Relaxed structures: Ti2V3Si4

Films of Ti2V3Si4 with (010) faces were cut to different thicknesses. Each has the bulk's composition, and bare surfaces. Indices refer to the conventional cell of the ordered crystal (P21/c). The in-plane lattice was held at the bulk's, and all atoms relaxed.

The (010) surface of Ti2V3Si4 (P21/c), 6.4 Å film, relaxed in r2SCAN:
18
Lattice="6.316 0.0041 0 -2.1793 6.0637 0 0 0 18.4596" pbc="T T F"
V -0.232 4.788 6.589
Ti 2.141 1.723 6.819
Si 1.908 5.983 6.79
Si 4.037 3.586 7.167
V 0.133 0.024 7.632
Si -0.067 2.594 7.664
Si 0.244 5.978 8.56
V 4.194 1.567 8.792
Ti 2.009 4.092 8.802
V 1.036 1.565 9.667
Ti -1.149 4.09 9.657
Si 3.402 5.98 9.899
V 3.291 0.026 10.828
Si 3.091 2.596 10.796
Si 0.879 3.584 11.292
Ti 5.299 1.725 11.641
Si -1.25 5.981 11.67
V 2.926 4.79 11.87

The (010) surface of Ti2V3Si4 (P21/c), 6.4 Å film, relaxed in PBEsol:
18
Lattice="6.287 0 0 -2.1732 6.035 0 0 0 18.4596" pbc="T T F"
V -0.233 4.774 6.598
Ti 2.124 1.692 6.832
Si 1.914 5.955 6.801
Si 4 3.572 7.187
V 0.14 0.026 7.628
Si -0.07 2.582 7.669
Si 0.241 5.944 8.578
V 4.169 1.567 8.795
Ti 1.995 4.063 8.809
V 1.026 1.567 9.664
Ti -1.148 4.063 9.651
Si 3.384 5.944 9.881
V 3.283 0.026 10.831
Si 3.074 2.582 10.791
Si 0.857 3.572 11.273
Ti 5.268 1.692 11.628
Si -1.23 5.955 11.659
V 2.911 4.774 11.862

The (010) surface of Ti2V3Si4 (P21/c), 9.6 Å film, relaxed in r2SCAN:
27
Lattice="6.316 0.0041 0 -2.1793 6.0637 0 0 0 21.6632" pbc="T T F"
V -0.263 4.768 6.56
Si 1.893 5.962 6.733
Ti 2.141 1.717 6.79
Si 4.025 3.569 7.142
V 0.076 0 7.681
Si -0.076 2.58 7.655
Si 0.231 5.958 8.506
V 4.199 1.507 8.731
Ti 2.033 4.116 8.73
V 1.061 1.515 9.66
Ti -1.165 4.14 9.677
Si 3.31 6.005 10.006
Si 3.174 2.562 10.607
V 3.158 0.002 10.832
Si 0.962 3.506 11.056
Si 0.827 0.063 11.657
Ti 5.301 1.928 11.986
V 3.076 4.553 12.003
Ti 2.103 1.952 12.933
V -0.062 4.561 12.932
Si 3.906 0.109 13.157
V 6.24 0.005 13.982
Si 4.212 3.488 14.008
Si 0.112 2.499 14.521
Si 2.243 0.105 14.93
Ti 1.996 4.351 14.874
V 4.4 1.3 15.103

The (010) surface of Ti2V3Si4 (P21/c), 9.6 Å film, relaxed in PBEsol:
27
Lattice="6.287 0 0 -2.1732 6.035 0 0 0 21.6632" pbc="T T F"
V -0.259 4.753 6.572
Si 1.901 5.936 6.747
Ti 2.123 1.685 6.807
Si 3.998 3.555 7.171
V 0.086 0.001 7.69
Si -0.071 2.572 7.672
Si 0.229 5.922 8.526
V 4.181 1.504 8.736
Ti 2.019 4.088 8.739
V 1.053 1.507 9.663
Ti -1.163 4.12 9.686
Si 3.286 5.967 10.004
Si 3.163 2.543 10.611
V 3.143 0 10.832
Si 0.951 3.492 11.053
Si 0.827 0.068 11.66
Ti 5.277 1.915 11.977
V 3.061 4.528 12
Ti 2.094 1.947 12.924
V -0.067 4.531 12.928
Si 3.884 0.113 13.137
Si 4.185 3.463 13.991
V 4.028 6.034 13.974
Si 0.115 2.48 14.493
Si 2.213 0.099 14.917
Ti 1.991 4.35 14.856
V 4.373 1.282 15.091
